Orthorhombic Si3GeSn2 from first principles

The starting structure is that of Sn (I4_1/amd), with 1/2 of the Sn replaced by Si and 1/6 of the Sn replaced by Ge in one ordered arrangement.

Our DFT code relaxed the cell in r2SCAN, with our DFT code's soft PAW datasets, plane waves to 500 eV, Gaussian smearing of 0.1 eV. A copy was also relaxed with PBE (our DFT code) and the machine-learned potential MACE-MPA-0.

Computing times, on virtual CPUs of a shared Intel Xeon (Granite Rapids) server
Method | k-points | One run
r2SCAN (our DFT code) | 14×14×14 | 2.9 min on 4 CPUs
r2SCAN (VASP) | 14×14×14 | not given
PBE (our DFT code) | 14×14×14 | 1.9 min on 4 CPUs
MACE-MPA-0 | n/a | under 1 s on 1 CPU
One run is the wall time to compute the 6-atom cell from scratch, at fixed geometry with those k-points, plus any analysis of its bands, orbitals and charges, which differs between methods.

A machine-learned potential finds that this structure, once disturbed, distorts and gains at least 47 meV per atom. The density of states is a broadened average over interpolated bands, and can be 20% or more from the value at the Fermi level itself.

Property | Method and value
Formation energy (eV/atom) | r2SCAN gives 0.438, PBE gives 0.321, MACE-MPA-0 gives 0.307
Volume per atom (Å³) | r2SCAN gives 19.99, PBE gives 20.41, MACE-MPA-0 gives 20.28
Bulk modulus (GPa) | MACE-MPA-0 gives 71
Density of states at E_F (states/eV per atom) | r2SCAN gives 0.37, PBE gives 0.42

It has no band gap in r2SCAN.

At 0 K, MACE-MPA-0 finds it unstable, with imaginary vibration in a supercell of 48 atoms (down to 167i cm⁻¹). In r2SCAN it is unstable against its elements.

The crystal is orthorhombic (F222). Its primitive cell in POSCAR format:
Si3GeSn2
1.0
2.9873 0 0
-1.4937 -3.6166 0
-1.4937 0 -11.1009
Si Ge Sn
3 1 2
Direct
0.5694 0.5 0.1387
0.9306 0.5 0.8613
0.5 0 0
0.25 0.5 0.5
0.1591 0 0.3182
0.8409 0 0.6818